Relaxed structures: Hf2TaSe4Te2

In Hf2TaSe4Te2, every Hf atom was replaced by Zr or Sn. Each began in the structure of Hf2TaSe4Te2, and the atoms and the lattice relaxed within its symmetry.

Hf2TaSe4Te2 (P3m1), relaxed in BEEF-vdW (VASP):
{"group": "P3m1", "cell": {"a": 3.755, "c": 20.461}, "sites": [["Hf", "1a", 0, 0, 0.6688], ["Hf", "1a", 0, 0, 0.992], ["Se", "1b", "1/3", "2/3", 0.7463], ["Se", "1c", "2/3", "1/3", 0.2537], ["Se", "1c", "2/3", "1/3", 0.5909], ["Se", "1c", "2/3", "1/3", 0.9167], ["Ta", "1a", 0, 0, 0.3279], ["Te", "1b", "1/3", "2/3", 0.0856], ["Te", "1b", "1/3", "2/3", 0.4181]]}

Hf2TaSe4Te2 (P3m1), relaxed in r2SCAN+rVV10 (VASP):
{"group": "P3m1", "cell": {"a": 3.736, "c": 19.324}, "sites": [["Hf", "1a", 0, 0, 0.6706], ["Hf", "1a", 0, 0, 0.9893], ["Se", "1b", "1/3", "2/3", 0.7514], ["Se", "1c", "2/3", "1/3", 0.2509], ["Se", "1c", "2/3", "1/3", 0.5895], ["Se", "1c", "2/3", "1/3", 0.9108], ["Ta", "1a", 0, 0, 0.3283], ["Te", "1b", "1/3", "2/3", 0.0868], ["Te", "1b", "1/3", "2/3", 0.4223]]}

Zr2TaSe4Te2 (P3m1), relaxed in rVV10 (our DFT code):
{"group": "P3m1", "cell": {"a": 3.787, "c": 19.284}, "sites": [["Se", "1b", "1/3", "2/3", 0.7535], ["Se", "1c", "2/3", "1/3", 0.2506], ["Se", "1c", "2/3", "1/3", 0.5856], ["Se", "1c", "2/3", "1/3", 0.9075], ["Ta", "1a", 0, 0, 0.3294], ["Te", "1b", "1/3", "2/3", 0.09], ["Te", "1b", "1/3", "2/3", 0.425], ["Zr", "1a", 0, 0, 0.6699], ["Zr", "1a", 0, 0, 0.9885]]}

Zr2TaSe4Te2 (P3m1), relaxed in BEEF-vdW (VASP):
{"group": "P3m1", "cell": {"a": 3.77, "c": 20.346}, "sites": [["Se", "1b", "1/3", "2/3", 0.7468], ["Se", "1c", "2/3", "1/3", 0.2554], ["Se", "1c", "2/3", "1/3", 0.5885], ["Se", "1c", "2/3", "1/3", 0.9142], ["Ta", "1a", 0, 0, 0.3298], ["Te", "1b", "1/3", "2/3", 0.0867], ["Te", "1b", "1/3", "2/3", 0.4201], ["Zr", "1a", 0, 0, 0.6679], ["Zr", "1a", 0, 0, 0.9907]]}

Zr2TaSe4Te2 (P3m1), relaxed in HSE06+D3(BJ) (our DFT code):
{"group": "P3m1", "cell": {"a": 3.663, "c": 18.412}, "sites": [["Se", "1b", "1/3", "2/3", 0.756], ["Se", "1c", "2/3", "1/3", 0.2468], ["Se", "1c", "2/3", "1/3", 0.5814], ["Se", "1c", "2/3", "1/3", 0.9053], ["Ta", "1a", 0, 0, 0.3291], ["Te", "1b", "1/3", "2/3", 0.0943], ["Te", "1b", "1/3", "2/3", 0.4278], ["Zr", "1a", 0, 0, 0.6691], ["Zr", "1a", 0, 0, 0.9901]]}

Sn2TaSe4Te2 (P3m1), relaxed in rVV10 (our DFT code):
{"group": "P3m1", "cell": {"a": 3.869, "c": 19.18}, "sites": [["Se", "1b", "1/3", "2/3", 0.7539], ["Se", "1c", "2/3", "1/3", 0.2546], ["Se", "1c", "2/3", "1/3", 0.5828], ["Se", "1c", "2/3", "1/3", 0.9029], ["Sn", "1a", 0, 0, 0.6687], ["Sn", "1a", 0, 0, 0.9879], ["Ta", "1a", 0, 0, 0.332], ["Te", "1b", "1/3", "2/3", 0.0911], ["Te", "1b", "1/3", "2/3", 0.4262]]}

Sn2TaSe4Te2 (P3m1), relaxed in BEEF-vdW (VASP):
{"group": "P3m1", "cell": {"a": 3.85, "c": 20.48}, "sites": [["Se", "1b", "1/3", "2/3", 0.7425], ["Se", "1c", "2/3", "1/3", 0.2601], ["Se", "1c", "2/3", "1/3", 0.5841], ["Se", "1c", "2/3", "1/3", 0.9148], ["Sn", "1a", 0, 0, 0.6636], ["Sn", "1a", 0, 0, 0.9937], ["Ta", "1a", 0, 0, 0.3322], ["Te", "1b", "1/3", "2/3", 0.089], ["Te", "1b", "1/3", "2/3", 0.42]]}

Sn2TaSe4Te2 (P3m1), relaxed in r2SCAN+rVV10 (VASP):
{"group": "P3m1", "cell": {"a": 3.797, "c": 19.374}, "sites": [["Se", "1b", "1/3", "2/3", 0.7501], ["Se", "1c", "2/3", "1/3", 0.2548], ["Se", "1c", "2/3", "1/3", 0.5857], ["Se", "1c", "2/3", "1/3", 0.9085], ["Sn", "1a", 0, 0, 0.6682], ["Sn", "1a", 0, 0, 0.9904], ["Ta", "1a", 0, 0, 0.3308], ["Te", "1b", "1/3", "2/3", 0.0884], ["Te", "1b", "1/3", "2/3", 0.423]]}

Sn2TaSe4Te2 (P3m1), relaxed in HSE06+D3(BJ) (our DFT code):
{"group": "P3m1", "cell": {"a": 3.731, "c": 18.449}, "sites": [["Se", "1b", "1/3", "2/3", 0.7526], ["Se", "1c", "2/3", "1/3", 0.2499], ["Se", "1c", "2/3", "1/3", 0.5805], ["Se", "1c", "2/3", "1/3", 0.9063], ["Sn", "1a", 0, 0, 0.667], ["Sn", "1a", 0, 0, 0.9922], ["Ta", "1a", 0, 0, 0.3307], ["Te", "1b", "1/3", "2/3", 0.0934], ["Te", "1b", "1/3", "2/3", 0.4274]]}
